Relaxed structures: SrFCl

In SrFCl, every Sr atom was replaced by Ca, Ba or Pb. Each began in the structure of SrFCl, and the atoms and the lattice relaxed within its symmetry.

SrFCl (F-43m), unstable to distortion according to a learned potential, relaxed in LDA (GPAW):
{"group": "F-43m", "cell": {"a": 6.346}, "sites": [["Cl", "4c", 0.25, 0.25, 0.25], ["F", "4d", 0.25, 0.25, 0.75], ["Sr", "4a", 0, 0, 0]]}

CaFCl (F-43m), unstable to distortion according to a learned potential, relaxed in LDA (GPAW):
{"group": "F-43m", "cell": {"a": 6.029}, "sites": [["Ca", "4a", 0, 0, 0], ["Cl", "4c", 0.25, 0.25, 0.25], ["F", "4d", 0.25, 0.25, 0.75]]}

BaFCl (F-43m), unstable to distortion according to a learned potential, relaxed in LDA (GPAW):
{"group": "F-43m", "cell": {"a": 6.72}, "sites": [["Ba", "4a", 0, 0, 0], ["Cl", "4c", 0.25, 0.25, 0.25], ["F", "4d", 0.25, 0.25, 0.75]]}

PbFCl (F-43m), unstable to distortion according to a learned potential, relaxed in LDA (GPAW):
{"group": "F-43m", "cell": {"a": 6.395}, "sites": [["Cl", "4c", 0.25, 0.25, 0.25], ["F", "4d", 0.25, 0.25, 0.75], ["Pb", "4a", 0, 0, 0]]}

BaFCl (F-43m), held on the lattice of SrFCl, relaxed in LDA (GPAW):
{"group": "F-43m", "cell": {"a": 6.346}, "sites": [["Ba", "4a", 0, 0, 0], ["Cl", "4c", 0.25, 0.25, 0.25], ["F", "4d", 0.25, 0.25, 0.75]]}
